Relaxed structures: W4SSe7

Biaxial strain was applied to W4SSe7 in the (0001) plane. Positive strain is tensile. The atoms and the rest of the lattice relaxed, so that the only stress is the imposed one.

W4SSe7 (P3m1), +0.8% biaxial strain in the (0001) plane, relaxed in rev-vdW-DF2 (VASP):
{"group": "P3m1", "cell": {"a": 3.311, "c": 25.923}, "sites": [["S", "1a", 0, 0, 0.6878], ["Se", "1a", 0, 0, 0.0593], ["Se", "1a", 0, 0, 0.1893], ["Se", "1a", 0, 0, 0.5639], ["Se", "1c", "2/3", "1/3", 0.3115], ["Se", "1c", "2/3", "1/3", 0.4414], ["Se", "1c", "2/3", "1/3", 0.8073], ["Se", "1c", "2/3", "1/3", 0.9372], ["W", "1a", 0, 0, 0.3765], ["W", "1a", 0, 0, 0.8722], ["W", "1c", "2/3", "1/3", 0.1243], ["W", "1c", "2/3", "1/3", 0.6293]]}

W4SSe7 (P3m1), +1.6% biaxial strain in the (0001) plane, relaxed in rev-vdW-DF2 (VASP):
{"group": "P3m1", "cell": {"a": 3.338, "c": 25.831}, "sites": [["S", "1a", 0, 0, 0.6877], ["Se", "1a", 0, 0, 0.0595], ["Se", "1a", 0, 0, 0.1891], ["Se", "1a", 0, 0, 0.564], ["Se", "1c", "2/3", "1/3", 0.3116], ["Se", "1c", "2/3", "1/3", 0.4413], ["Se", "1c", "2/3", "1/3", 0.8074], ["Se", "1c", "2/3", "1/3", 0.937], ["W", "1a", 0, 0, 0.3765], ["W", "1a", 0, 0, 0.8722], ["W", "1c", "2/3", "1/3", 0.1243], ["W", "1c", "2/3", "1/3", 0.6293]]}

W4SSe7 (P3m1), +2.4% biaxial strain in the (0001) plane, relaxed in rev-vdW-DF2 (VASP):
{"group": "P3m1", "cell": {"a": 3.364, "c": 25.745}, "sites": [["S", "1a", 0, 0, 0.6875], ["Se", "1a", 0, 0, 0.0597], ["Se", "1a", 0, 0, 0.189], ["Se", "1a", 0, 0, 0.5641], ["Se", "1c", "2/3", "1/3", 0.3118], ["Se", "1c", "2/3", "1/3", 0.4411], ["Se", "1c", "2/3", "1/3", 0.8076], ["Se", "1c", "2/3", "1/3", 0.9369], ["W", "1a", 0, 0, 0.3765], ["W", "1a", 0, 0, 0.8723], ["W", "1c", "2/3", "1/3", 0.1244], ["W", "1c", "2/3", "1/3", 0.6293]]}

W4SSe7 (P3m1), +2.4% biaxial strain in the (0001) plane, other dimensions held, relaxed in rev-vdW-DF2 (VASP):
{"group": "P3m1", "cell": {"a": 3.364, "c": 26.02}, "sites": [["S", "1a", 0, 0, 0.6869], ["Se", "1a", 0, 0, 0.0603], ["Se", "1a", 0, 0, 0.1883], ["Se", "1a", 0, 0, 0.5648], ["Se", "1c", "2/3", "1/3", 0.3124], ["Se", "1c", "2/3", "1/3", 0.4405], ["Se", "1c", "2/3", "1/3", 0.8082], ["Se", "1c", "2/3", "1/3", 0.9362], ["W", "1a", 0, 0, 0.3765], ["W", "1a", 0, 0, 0.8722], ["W", "1c", "2/3", "1/3", 0.1243], ["W", "1c", "2/3", "1/3", 0.6293]]}
